Relaxed structures: Mg2RuPt9

In Mg2RuPt9, one Ru atom in 4 was replaced by Fe, Co or Pd. All runs used one cell of 48 atoms, in which the atoms and the lattice relaxed.

Mg2RuPt9 (P4/mmm), relaxed in HSE12s:
{"group": "P4/mmm", "cell": {"a": 3.898, "c": 11.726}, "sites": [["Mg", "2g", 0, 0, 0.3356], ["Pt", "1c", 0.5, 0.5, 0], ["Pt", "2e", 0, 0.5, 0.5], ["Pt", "2h", 0.5, 0.5, 0.3327], ["Pt", "4i", 0, 0.5, 0.1634], ["Ru", "1a", 0, 0, 0]]}

Fe substituting for Ru in Mg2RuPt9 (P4/mmm), 1 in 4, spin-polarized, relaxed in r2SCAN (doubtful: the cells may be in different spin or electronic states, so their differences needn't come from the stated change):
{"group": "I4/mmm", "cell": {"a": 7.827, "c": 23.597}, "sites": [["Fe", "2a", 0, 0, 0], ["Mg", "4e", 0, 0, 0.1675], ["Mg", "4e", 0, 0, 0.3324], ["Mg", "8g", 0, 0.5, 0.1674], ["Pt", "8h", 0.2475, 0.2475, 0], ["Pt", "16m", 0.25, 0.25, 0.1666], ["Pt", "16n", 0, 0.2487, 0.4178], ["Pt", "16n", 0, 0.2502, 0.25], ["Pt", "16n", 0, 0.2505, 0.0825], ["Ru", "2b", 0, 0, 0.5], ["Ru", "4c", 0, 0.5, 0]]}

Fe substituting for Ru in Mg2RuPt9 (P4/mmm), 1 in 4, spin-polarized, relaxed in PBEsol:
{"group": "I4/mmm", "cell": {"a": 7.788, "c": 23.441}, "sites": [["Fe", "2a", 0, 0, 0], ["Mg", "4e", 0, 0, 0.1676], ["Mg", "4e", 0, 0, 0.3322], ["Mg", "8g", 0, 0.5, 0.1674], ["Pt", "8h", 0.2482, 0.2482, 0], ["Pt", "16m", 0.2498, 0.2498, 0.1662], ["Pt", "16n", 0, 0.2494, 0.4186], ["Pt", "16n", 0, 0.2503, 0.25], ["Pt", "16n", 0, 0.2514, 0.0816], ["Ru", "2b", 0, 0, 0.5], ["Ru", "4c", 0, 0.5, 0]]}

Co substituting for Ru in Mg2RuPt9 (P4/mmm), 1 in 4, spin-polarized, relaxed in r2SCAN (doubtful: the cells may be in different spin or electronic states, so their differences needn't come from the stated change):
{"group": "I4/mmm", "cell": {"a": 7.837, "c": 23.562}, "sites": [["Co", "2a", 0, 0, 0], ["Mg", "4e", 0, 0, 0.1676], ["Mg", "4e", 0, 0, 0.3324], ["Mg", "8g", 0, 0.5, 0.1672], ["Pt", "8h", 0.2498, 0.2498, 0.5], ["Pt", "16m", 0.2498, 0.2498, 0.1665], ["Pt", "16n", 0, 0.2487, 0.082], ["Pt", "16n", 0, 0.2502, 0.25], ["Pt", "16n", 0, 0.2511, 0.4174], ["Ru", "2b", 0, 0, 0.5], ["Ru", "4c", 0, 0.5, 0]]}

Co substituting for Ru in Mg2RuPt9 (P4/mmm), 1 in 4, spin-polarized, relaxed in PBEsol:
{"group": "I4/mmm", "cell": {"a": 7.782, "c": 23.443}, "sites": [["Co", "2a", 0, 0, 0], ["Mg", "4e", 0, 0, 0.1676], ["Mg", "4e", 0, 0, 0.3322], ["Mg", "8g", 0, 0.5, 0.1672], ["Pt", "8h", 0.2494, 0.2494, 0], ["Pt", "16m", 0.2497, 0.2497, 0.1662], ["Pt", "16n", 0, 0.2501, 0.4184], ["Pt", "16n", 0, 0.2502, 0.0812], ["Pt", "16n", 0, 0.2503, 0.25], ["Ru", "2b", 0, 0, 0.5], ["Ru", "4c", 0, 0.5, 0]]}

Pd substituting for Ru in Mg2RuPt9 (P4/mmm), 1 in 4, relaxed in r2SCAN:
{"group": "I4/mmm", "cell": {"a": 7.833, "c": 23.584}, "sites": [["Mg", "4e", 0, 0, 0.1673], ["Mg", "4e", 0, 0, 0.3319], ["Mg", "8g", 0, 0.5, 0.1676], ["Pd", "2a", 0, 0, 0], ["Pt", "8h", 0.249, 0.249, 0.5], ["Pt", "16m", 0.2499, 0.2499, 0.3334], ["Pt", "16n", 0, 0.249, 0.418], ["Pt", "16n", 0, 0.2501, 0.2499], ["Pt", "16n", 0, 0.2545, 0.083], ["Ru", "2b", 0, 0, 0.5], ["Ru", "4c", 0, 0.5, 0]]}

Pd substituting for Ru in Mg2RuPt9 (P4/mmm), 1 in 4, relaxed in PBEsol:
{"group": "I4/mmm", "cell": {"a": 7.795, "c": 23.466}, "sites": [["Mg", "4e", 0, 0, 0.1672], ["Mg", "4e", 0, 0, 0.3319], ["Mg", "8g", 0, 0.5, 0.1675], ["Pd", "2a", 0, 0, 0], ["Pt", "8h", 0.2491, 0.2491, 0.5], ["Pt", "16m", 0.2499, 0.2499, 0.3335], ["Pt", "16n", 0, 0.2489, 0.4182], ["Pt", "16n", 0, 0.2501, 0.2499], ["Pt", "16n", 0, 0.2544, 0.0828], ["Ru", "2b", 0, 0, 0.5], ["Ru", "4c", 0, 0.5, 0]]}

Pd substituting for Ru in Mg2RuPt9 (P4/mmm), 1 in 4, relaxed in HSE12s:
{"group": "I4/mmm", "cell": {"a": 7.795, "c": 23.487}, "sites": [["Mg", "4e", 0, 0, 0.1672], ["Mg", "4e", 0, 0, 0.3321], ["Mg", "8g", 0, 0.5, 0.1675], ["Pd", "2a", 0, 0, 0], ["Pt", "8h", 0.2495, 0.2495, 0.5], ["Pt", "16m", 0.25, 0.25, 0.1665], ["Pt", "16n", 0, 0.2485, 0.4182], ["Pt", "16n", 0, 0.25, 0.25], ["Pt", "16n", 0, 0.2546, 0.0831], ["Ru", "2b", 0, 0, 0.5], ["Ru", "4c", 0, 0.5, 0]]}

Pd substituting for Ru in Mg2RuPt9 (P4/mmm), 1 in 4, relaxed in HSE06:
{"group": "I4/mmm", "cell": {"a": 7.808, "c": 23.524}, "sites": [["Mg", "4e", 0, 0, 0.1673], ["Mg", "4e", 0, 0, 0.3319], ["Mg", "8g", 0, 0.5, 0.1675], ["Pd", "2a", 0, 0, 0], ["Pt", "8h", 0.2493, 0.2493, 0.5], ["Pt", "16m", 0.25, 0.25, 0.1666], ["Pt", "16n", 0, 0.2486, 0.4182], ["Pt", "16n", 0, 0.2501, 0.25], ["Pt", "16n", 0, 0.2548, 0.083], ["Ru", "2b", 0, 0, 0.5], ["Ru", "4c", 0, 0.5, 0]]}
